Relaxed structures: Zn2PCl

Biaxial strain was applied to Zn2PCl in the (0001) plane. Positive strain is tensile. Indices refer to the conventional cell of the ordered crystal (P3m1). The atoms and the rest of the lattice relaxed, so that the only stress is the imposed one.

Zn2PCl (P3m1), unstable to distortion according to a learned potential, relaxed in PBE+D3(BJ) (ABINIT):
{"group": "P3m1", "cell": {"a": 3.96, "c": 6.54}, "sites": [["Cl", "1c", "2/3", "1/3", 0.3777], ["P", "1a", 0, 0, 0.8973], ["Zn", "1a", 0, 0, 0.5524], ["Zn", "1c", "2/3", "1/3", 0.9266]]}

Zn2PCl (P3m1), unstable to distortion according to a learned potential, relaxed in PBE+D3 (VASP):
{"group": "P3m1", "cell": {"a": 3.958, "c": 6.582}, "sites": [["Cl", "1c", "2/3", "1/3", 0.3772], ["P", "1a", 0, 0, 0.8952], ["Zn", "1a", 0, 0, 0.5524], ["Zn", "1c", "2/3", "1/3", 0.9292]]}

Zn2PCl (P3m1), unstable to distortion according to a learned potential, relaxed in PBEsol+D3(BJ) (SIESTA):
{"group": "P3m1", "cell": {"a": 3.913, "c": 6.215}, "sites": [["Cl", "1c", "2/3", "1/3", 0.3707], ["P", "1a", 0, 0, 0.9038], ["Zn", "1a", 0, 0, 0.5446], ["Zn", "1c", "2/3", "1/3", 0.9348]]}

Zn2PCl (P3m1), +1% biaxial strain in the (0001) plane, relaxed in PBE+D3(BJ) (ABINIT):
{"group": "P3m1", "cell": {"a": 3.999, "c": 6.504}, "sites": [["Cl", "1c", "2/3", "1/3", 0.3783], ["P", "1a", 0, 0, 0.8983], ["Zn", "1a", 0, 0, 0.5513], ["Zn", "1c", "2/3", "1/3", 0.9261]]}

Zn2PCl (P3m1), +1% biaxial strain in the (0001) plane, relaxed in PBE+D3 (VASP):
{"group": "P3m1", "cell": {"a": 3.997, "c": 6.544}, "sites": [["Cl", "1c", "2/3", "1/3", 0.3777], ["P", "1a", 0, 0, 0.8964], ["Zn", "1a", 0, 0, 0.5513], ["Zn", "1c", "2/3", "1/3", 0.9287]]}

Zn2PCl (P3m1), +1% biaxial strain in the (0001) plane, relaxed in PBEsol+D3(BJ) (SIESTA):
{"group": "P3m1", "cell": {"a": 3.951, "c": 6.166}, "sites": [["Cl", "1c", "2/3", "1/3", 0.372], ["P", "1a", 0, 0, 0.9052], ["Zn", "1a", 0, 0, 0.5429], ["Zn", "1c", "2/3", "1/3", 0.9339]]}

Zn2PCl (P3m1), +2% biaxial strain in the (0001) plane, relaxed in PBE+D3(BJ) (ABINIT):
{"group": "P3m1", "cell": {"a": 4.039, "c": 6.466}, "sites": [["Cl", "1c", "2/3", "1/3", 0.3788], ["P", "1a", 0, 0, 0.8993], ["Zn", "1a", 0, 0, 0.5501], ["Zn", "1c", "2/3", "1/3", 0.9258]]}

Zn2PCl (P3m1), +2% biaxial strain in the (0001) plane, relaxed in PBE+D3 (VASP):
{"group": "P3m1", "cell": {"a": 4.037, "c": 6.505}, "sites": [["Cl", "1c", "2/3", "1/3", 0.378], ["P", "1a", 0, 0, 0.8974], ["Zn", "1a", 0, 0, 0.5501], ["Zn", "1c", "2/3", "1/3", 0.9285]]}

Zn2PCl (P3m1), +2% biaxial strain in the (0001) plane, relaxed in PBEsol+D3(BJ) (SIESTA):
{"group": "P3m1", "cell": {"a": 3.99, "c": 6.112}, "sites": [["Cl", "1c", "2/3", "1/3", 0.3734], ["P", "1a", 0, 0, 0.9067], ["Zn", "1a", 0, 0, 0.5408], ["Zn", "1c", "2/3", "1/3", 0.9331]]}

Zn2PCl (P3m1), +3% biaxial strain in the (0001) plane, relaxed in PBE+D3(BJ) (ABINIT):
{"group": "P3m1", "cell": {"a": 4.078, "c": 6.427}, "sites": [["Cl", "1c", "2/3", "1/3", 0.3794], ["P", "1a", 0, 0, 0.9003], ["Zn", "1a", 0, 0, 0.5488], ["Zn", "1c", "2/3", "1/3", 0.9256]]}

Zn2PCl (P3m1), +3% biaxial strain in the (0001) plane, relaxed in PBE+D3 (VASP):
{"group": "P3m1", "cell": {"a": 4.076, "c": 6.465}, "sites": [["Cl", "1c", "2/3", "1/3", 0.3783], ["P", "1a", 0, 0, 0.8984], ["Zn", "1a", 0, 0, 0.5488], ["Zn", "1c", "2/3", "1/3", 0.9285]]}

Zn2PCl (P3m1), +3% biaxial strain in the (0001) plane, relaxed in r2SCAN+D3(BJ) (GPAW):
{"group": "P3m1", "cell": {"a": 4.048, "c": 6.41}, "sites": [["Cl", "1c", "2/3", "1/3", 0.3809], ["P", "1a", 0, 0, 0.8988], ["Zn", "1a", 0, 0, 0.5496], ["Zn", "1c", "2/3", "1/3", 0.9246]]}

Zn2PCl (P3m1), +3% biaxial strain in the (0001) plane, relaxed in PBEsol+D3(BJ) (SIESTA):
{"group": "P3m1", "cell": {"a": 4.029, "c": 6.059}, "sites": [["Cl", "1c", "2/3", "1/3", 0.3748], ["P", "1a", 0, 0, 0.9077], ["Zn", "1a", 0, 0, 0.5382], ["Zn", "1c", "2/3", "1/3", 0.9332]]}

Zn2PCl (P3m1), +3% biaxial strain in the (0001) plane, other dimensions held, relaxed in PBE+D3(BJ) (ABINIT):
{"group": "P3m1", "cell": {"a": 4.078, "c": 6.539}, "sites": [["Cl", "1c", "2/3", "1/3", 0.3823], ["P", "1a", 0, 0, 0.8977], ["Zn", "1a", 0, 0, 0.5514], ["Zn", "1c", "2/3", "1/3", 0.9226]]}

Zn2PCl (P3m1), +3% biaxial strain in the (0001) plane, other dimensions held, relaxed in PBE+D3 (VASP):
{"group": "P3m1", "cell": {"a": 4.076, "c": 6.582}, "sites": [["Cl", "1c", "2/3", "1/3", 0.3816], ["P", "1a", 0, 0, 0.8957], ["Zn", "1a", 0, 0, 0.5515], ["Zn", "1c", "2/3", "1/3", 0.9251]]}

Zn2PCl (P3m1), +3% biaxial strain in the (0001) plane, other dimensions held, relaxed in PBEsol+D3(BJ) (SIESTA):
{"group": "P3m1", "cell": {"a": 4.029, "c": 6.217}, "sites": [["Cl", "1c", "2/3", "1/3", 0.3749], ["P", "1a", 0, 0, 0.9035], ["Zn", "1a", 0, 0, 0.5423], ["Zn", "1c", "2/3", "1/3", 0.9333]]}
